Relaxed structures: TaMoS4

Biaxial strain was applied to a sheet of TaMoS4 in its plane. Positive strain is tensile. Only the atoms relaxed in the strained cells.

A sheet of TaMoS4, +1.5% biaxial strain in its plane, relaxed in PBEsol (Quantum ESPRESSO):
6
Lattice="5.69 0 0 0 3.2791 0 0 0 16.1328" pbc="T T F"
S 3.767 0 6.549
S 0.972 1.64 6.525
Ta 0.016 0 8.065
Mo 2.836 1.64 8.065
S 3.767 0 9.581
S 0.972 1.64 9.605

A sheet of TaMoS4, +3% biaxial strain in its plane, relaxed in PBEsol (Quantum ESPRESSO):
6
Lattice="5.7741 0 0 0 3.3276 0 0 0 16.1328" pbc="T T F"
S 0.986 1.664 6.54
S 3.823 0 6.567
Ta 0.018 0 8.065
Mo 2.877 1.664 8.065
S 3.823 0 9.563
S 0.986 1.664 9.59

A sheet of TaMoS4, +4.5% biaxial strain in its plane, relaxed in PBEsol (Quantum ESPRESSO):
6
Lattice="5.8582 0 0 0 3.376 0 0 0 16.1328" pbc="T T F"
S 3.879 0 6.583
S 1.001 1.688 6.555
Ta 0.019 0 8.065
Mo 2.918 1.688 8.065
S 3.879 0 9.547
S 1.001 1.688 9.575
